Relaxed structures: Cu2CdGeSe4

In Cu2CdGeSe4, one Cd atom in 5 was replaced by Sb, Au or Bi. All runs used one cell of 40 atoms, in which the atoms and the lattice relaxed.

Cu2CdGeSe4 (I-42m), relaxed in r2SCAN0:
{"group": "I-42m", "cell": {"a": 5.762, "c": 11.069}, "sites": [["Cd", "2a", 0, 0, 0], ["Cu", "4d", 0, 0.5, 0.25], ["Ge", "2b", 0, 0, 0.5], ["Se", "8i", 0.2286, 0.2286, 0.6322]]}

Sb substituting for Cd in Cu2CdGeSe4 (I-42m), 1 in 5, spin-polarized, relaxed in r2SCAN:
{"group": "I-4", "cell": {"a": 13.106, "c": 10.882}, "sites": [["Cd", "8g", 0.1056, 0.2957, 0.4981], ["Cu", "2c", 0, 0.5, 0.25], ["Cu", "2d", 0, 0.5, 0.75], ["Cu", "8g", 0.0981, 0.8015, 0.2458], ["Cu", "8g", 0.0993, 0.8002, 0.7538], ["Ge", "2b", 0, 0, 0.5], ["Ge", "8g", 0.1021, 0.3113, 0.0011], ["Sb", "2a", 0, 0, 0], ["Se", "8g", 0.0393, 0.6523, 0.1354], ["Se", "8g", 0.0464, 0.1366, 0.3617], ["Se", "8g", 0.0529, 0.6497, 0.6364], ["Se", "8g", 0.0577, 0.1732, 0.8667], ["Se", "8g", 0.2366, 0.2574, 0.1383]]}

Sb substituting for Cd in Cu2CdGeSe4 (I-42m), 1 in 5, spin-polarized, relaxed in PBEsol:
{"group": "I-4", "cell": {"a": 12.977, "c": 10.887}, "sites": [["Cd", "8g", 0.1048, 0.2963, 0.4992], ["Cu", "2c", 0, 0.5, 0.25], ["Cu", "2d", 0, 0.5, 0.75], ["Cu", "8g", 0.098, 0.8005, 0.2472], ["Cu", "8g", 0.1003, 0.8007, 0.7523], ["Ge", "2b", 0, 0, 0.5], ["Ge", "8g", 0.1017, 0.3101, 0.0009], ["Sb", "2a", 0, 0, 0], ["Se", "8g", 0.0411, 0.6519, 0.1368], ["Se", "8g", 0.0467, 0.1387, 0.3611], ["Se", "8g", 0.0528, 0.6497, 0.6388], ["Se", "8g", 0.0569, 0.1708, 0.862], ["Se", "8g", 0.238, 0.2562, 0.1396]]}

Sb substituting for Cd in Cu2CdGeSe4 (I-42m), 1 in 5, spin-polarized, relaxed in r2SCAN0:
{"group": "I-4", "cell": {"a": 13.096, "c": 10.838}, "sites": [["Cd", "8g", 0.1059, 0.2956, 0.4977], ["Cu", "2c", 0, 0.5, 0.25], ["Cu", "2d", 0, 0.5, 0.75], ["Cu", "8g", 0.0976, 0.8024, 0.2452], ["Cu", "8g", 0.0994, 0.7997, 0.7545], ["Ge", "2b", 0, 0, 0.5], ["Ge", "8g", 0.1023, 0.3118, 0.0017], ["Sb", "2a", 0, 0, 0], ["Se", "8g", 0.0378, 0.6526, 0.1328], ["Se", "8g", 0.0464, 0.1349, 0.3644], ["Se", "8g", 0.0539, 0.6492, 0.6326], ["Se", "8g", 0.0582, 0.1757, 0.8711], ["Se", "8g", 0.2356, 0.2588, 0.1356]]}

Au substituting for Cd in Cu2CdGeSe4 (I-42m), 1 in 5, relaxed in r2SCAN:
{"group": "I-4", "cell": {"a": 12.893, "c": 11.038}, "sites": [["Au", "2a", 0, 0, 0], ["Cd", "8g", 0.1003, 0.2996, 0.4994], ["Cu", "2c", 0, 0.5, 0.25], ["Cu", "2d", 0, 0.5, 0.75], ["Cu", "8g", 0.0973, 0.8001, 0.7524], ["Cu", "8g", 0.1017, 0.802, 0.2483], ["Ge", "2b", 0, 0, 0.5], ["Ge", "8g", 0.0996, 0.2989, 0.9986], ["Se", "8g", 0.0385, 0.6542, 0.1355], ["Se", "8g", 0.046, 0.138, 0.3638], ["Se", "8g", 0.0529, 0.158, 0.8688], ["Se", "8g", 0.0608, 0.6468, 0.6356], ["Se", "8g", 0.2383, 0.2536, 0.1357]]}

Au substituting for Cd in Cu2CdGeSe4 (I-42m), 1 in 5, relaxed in PBEsol:
{"group": "I-4", "cell": {"a": 12.792, "c": 10.987}, "sites": [["Au", "2a", 0, 0, 0], ["Cd", "8g", 0.1003, 0.2998, 0.4994], ["Cu", "2c", 0, 0.5, 0.25], ["Cu", "2d", 0, 0.5, 0.75], ["Cu", "8g", 0.0975, 0.8003, 0.752], ["Cu", "8g", 0.1016, 0.8019, 0.2488], ["Ge", "2b", 0, 0, 0.5], ["Ge", "8g", 0.0996, 0.2987, 0.9985], ["Se", "8g", 0.0398, 0.654, 0.1373], ["Se", "8g", 0.0464, 0.1394, 0.3621], ["Se", "8g", 0.0522, 0.156, 0.8674], ["Se", "8g", 0.0596, 0.6473, 0.6374], ["Se", "8g", 0.2396, 0.253, 0.1373]]}

Bi substituting for Cd in Cu2CdGeSe4 (I-42m), 1 in 5, spin-polarized, relaxed in r2SCAN:
{"group": "I-4", "cell": {"a": 13.106, "c": 10.933}, "sites": [["Bi", "2a", 0, 0, 0], ["Cd", "8g", 0.1054, 0.2961, 0.4981], ["Cu", "2c", 0, 0.5, 0.25], ["Cu", "2d", 0, 0.5, 0.75], ["Cu", "8g", 0.0983, 0.8002, 0.248], ["Cu", "8g", 0.1004, 0.7997, 0.7517], ["Ge", "2b", 0, 0, 0.5], ["Ge", "8g", 0.1014, 0.3105, 0.0008], ["Se", "8g", 0.0395, 0.6525, 0.1356], ["Se", "8g", 0.0463, 0.1369, 0.3623], ["Se", "8g", 0.0532, 0.649, 0.6356], ["Se", "8g", 0.0582, 0.1749, 0.8619], ["Se", "8g", 0.2362, 0.2566, 0.1372]]}

Bi substituting for Cd in Cu2CdGeSe4 (I-42m), 1 in 5, spin-polarized, relaxed in PBEsol:
{"group": "I-4", "cell": {"a": 12.966, "c": 10.96}, "sites": [["Bi", "2a", 0, 0, 0], ["Cd", "8g", 0.1041, 0.2971, 0.4991], ["Cu", "2c", 0, 0.5, 0.25], ["Cu", "2d", 0, 0.5, 0.75], ["Cu", "8g", 0.0983, 0.7989, 0.2499], ["Cu", "8g", 0.1012, 0.7999, 0.7498], ["Ge", "2b", 0, 0, 0.5], ["Ge", "8g", 0.101, 0.3086, 0.0009], ["Se", "8g", 0.0413, 0.6521, 0.1373], ["Se", "8g", 0.0467, 0.1392, 0.3618], ["Se", "8g", 0.0535, 0.6487, 0.6377], ["Se", "8g", 0.0574, 0.1719, 0.8566], ["Se", "8g", 0.2382, 0.255, 0.1384]]}

Bi substituting for Cd in Cu2CdGeSe4 (I-42m), 1 in 5, spin-polarized, relaxed in r2SCAN0:
{"group": "I-4", "cell": {"a": 13.112, "c": 10.851}, "sites": [["Bi", "2a", 0, 0, 0], ["Cd", "8g", 0.1065, 0.2952, 0.4973], ["Cu", "2c", 0, 0.5, 0.25], ["Cu", "2d", 0, 0.5, 0.75], ["Cu", "8g", 0.0979, 0.8015, 0.2463], ["Cu", "8g", 0.1, 0.7991, 0.7533], ["Ge", "2b", 0, 0, 0.5], ["Ge", "8g", 0.1019, 0.3121, 0.0013], ["Se", "8g", 0.038, 0.6527, 0.1328], ["Se", "8g", 0.0462, 0.1348, 0.3642], ["Se", "8g", 0.0531, 0.6491, 0.632], ["Se", "8g", 0.059, 0.1782, 0.8677], ["Se", "8g", 0.235, 0.2584, 0.135]]}
